Relaxed structures: FeSi2

In FeSi2, one Si atom in 16 was replaced by Nb, Rh or Re. All runs used one cell of 24 atoms, in which the atoms and the lattice relaxed.

FeSi2 (P4/mmm), relaxed in mBEEF (VASP):
{"group": "P4/mmm", "cell": {"a": 2.654, "c": 5.093}, "sites": [["Fe", "1a", 0, 0, 0], ["Si", "2h", 0.5, 0.5, 0.2725]]}

Nb substituting for Si in FeSi2 (P4/mmm), 1 in 16, relaxed in r2SCAN (our DFT code):
{"group": "I4mm", "cell": {"a": 7.591, "c": 10.446}, "sites": [["Fe", "8d", 0, 0.2521, 0.241], ["Fe", "8d", 0, 0.2527, 0.7619], ["Nb", "2a", 0, 0, 0.5951], ["Si", "2a", 0, 0, 0.1105], ["Si", "2a", 0, 0, 0.3623], ["Si", "2a", 0, 0, 0.8863], ["Si", "4b", 0, 0.5, 0.1166], ["Si", "4b", 0, 0.5, 0.3887], ["Si", "8c", 0.2433, 0.2433, 0.3878], ["Si", "8c", 0.2456, 0.2456, 0.6181]]}

Nb substituting for Si in FeSi2 (P4/mmm), 1 in 16, relaxed in PBEsol (our DFT code):
{"group": "I4mm", "cell": {"a": 7.58, "c": 10.428}, "sites": [["Fe", "8d", 0, 0.2525, 0.761], ["Fe", "8d", 0, 0.2527, 0.2414], ["Nb", "2a", 0, 0, 0.5978], ["Si", "2a", 0, 0, 0.1106], ["Si", "2a", 0, 0, 0.3642], ["Si", "2a", 0, 0, 0.8862], ["Si", "4b", 0, 0.5, 0.1157], ["Si", "4b", 0, 0.5, 0.3891], ["Si", "8c", 0.2435, 0.2435, 0.3881], ["Si", "8c", 0.2465, 0.2465, 0.6174]]}

Nb substituting for Si in FeSi2 (P4/mmm), 1 in 16, relaxed in mBEEF (VASP):
{"group": "I4mm", "cell": {"a": 7.52, "c": 10.41}, "sites": [["Fe", "8d", 0, 0.2519, 0.2414], ["Fe", "8d", 0, 0.2528, 0.7617], ["Nb", "2a", 0, 0, 0.5938], ["Si", "2a", 0, 0, 0.1095], ["Si", "2a", 0, 0, 0.3621], ["Si", "2a", 0, 0, 0.8866], ["Si", "4b", 0, 0.5, 0.1162], ["Si", "4b", 0, 0.5, 0.3893], ["Si", "8c", 0.2436, 0.2436, 0.3887], ["Si", "8c", 0.2457, 0.2457, 0.6174]]}

Rh substituting for Si in FeSi2 (P4/mmm), 1 in 16, relaxed in r2SCAN (our DFT code):
{"group": "I4mm", "cell": {"a": 7.568, "c": 10.357}, "sites": [["Fe", "8d", 0, 0.2504, 0.243], ["Fe", "8d", 0, 0.255, 0.7622], ["Rh", "2a", 0, 0, 0.5952], ["Si", "2a", 0, 0, 0.1124], ["Si", "2a", 0, 0, 0.3776], ["Si", "2a", 0, 0, 0.8854], ["Si", "4b", 0, 0.5, 0.117], ["Si", "4b", 0, 0.5, 0.3877], ["Si", "8c", 0.2381, 0.2381, 0.614], ["Si", "8c", 0.2468, 0.2468, 0.3859]]}

Rh substituting for Si in FeSi2 (P4/mmm), 1 in 16, relaxed in PBEsol (our DFT code):
{"group": "I4mm", "cell": {"a": 7.544, "c": 10.376}, "sites": [["Fe", "8d", 0, 0.2507, 0.2424], ["Fe", "8d", 0, 0.2545, 0.7626], ["Rh", "2a", 0, 0, 0.5952], ["Si", "2a", 0, 0, 0.1116], ["Si", "2a", 0, 0, 0.3775], ["Si", "2a", 0, 0, 0.8858], ["Si", "4b", 0, 0.5, 0.1164], ["Si", "4b", 0, 0.5, 0.3883], ["Si", "8c", 0.2375, 0.2375, 0.6137], ["Si", "8c", 0.2465, 0.2465, 0.3864]]}

Rh substituting for Si in FeSi2 (P4/mmm), 1 in 16, relaxed in mBEEF (VASP):
{"group": "I4mm", "cell": {"a": 7.501, "c": 10.317}, "sites": [["Fe", "8d", 0, 0.2505, 0.2431], ["Fe", "8d", 0, 0.2549, 0.7621], ["Rh", "2a", 0, 0, 0.5948], ["Si", "2a", 0, 0, 0.1117], ["Si", "2a", 0, 0, 0.3774], ["Si", "2a", 0, 0, 0.8857], ["Si", "4b", 0, 0.5, 0.1166], ["Si", "4b", 0, 0.5, 0.3885], ["Si", "8c", 0.2376, 0.2376, 0.6134], ["Si", "8c", 0.2465, 0.2465, 0.3865]]}

Re substituting for Si in FeSi2 (P4/mmm), 1 in 16, relaxed in r2SCAN (our DFT code):
{"group": "I4mm", "cell": {"a": 7.552, "c": 10.423}, "sites": [["Fe", "8d", 0, 0.2508, 0.761], ["Fe", "8d", 0, 0.252, 0.2423], ["Re", "2a", 0, 0, 0.6003], ["Si", "2a", 0, 0, 0.1131], ["Si", "2a", 0, 0, 0.3754], ["Si", "2a", 0, 0, 0.8883], ["Si", "4b", 0, 0.5, 0.1169], ["Si", "4b", 0, 0.5, 0.388], ["Si", "8c", 0.2397, 0.2397, 0.6136], ["Si", "8c", 0.2457, 0.2457, 0.3864]]}

Re substituting for Si in FeSi2 (P4/mmm), 1 in 16, relaxed in PBEsol (our DFT code):
{"group": "I4mm", "cell": {"a": 7.533, "c": 10.431}, "sites": [["Fe", "8d", 0, 0.2503, 0.761], ["Fe", "8d", 0, 0.2523, 0.2422], ["Re", "2a", 0, 0, 0.6007], ["Si", "2a", 0, 0, 0.1127], ["Si", "2a", 0, 0, 0.3752], ["Si", "2a", 0, 0, 0.8887], ["Si", "4b", 0, 0.5, 0.1161], ["Si", "4b", 0, 0.5, 0.3885], ["Si", "8c", 0.2401, 0.2401, 0.6134], ["Si", "8c", 0.2457, 0.2457, 0.3868]]}

Re substituting for Si in FeSi2 (P4/mmm), 1 in 16, relaxed in mBEEF (VASP):
{"group": "I4mm", "cell": {"a": 7.485, "c": 10.376}, "sites": [["Fe", "8d", 0, 0.2507, 0.7606], ["Fe", "8d", 0, 0.2518, 0.2428], ["Re", "2a", 0, 0, 0.6001], ["Si", "2a", 0, 0, 0.1125], ["Si", "2a", 0, 0, 0.3754], ["Si", "2a", 0, 0, 0.8885], ["Si", "4b", 0, 0.5, 0.1163], ["Si", "4b", 0, 0.5, 0.3887], ["Si", "8c", 0.2399, 0.2399, 0.6129], ["Si", "8c", 0.2456, 0.2456, 0.3871]]}
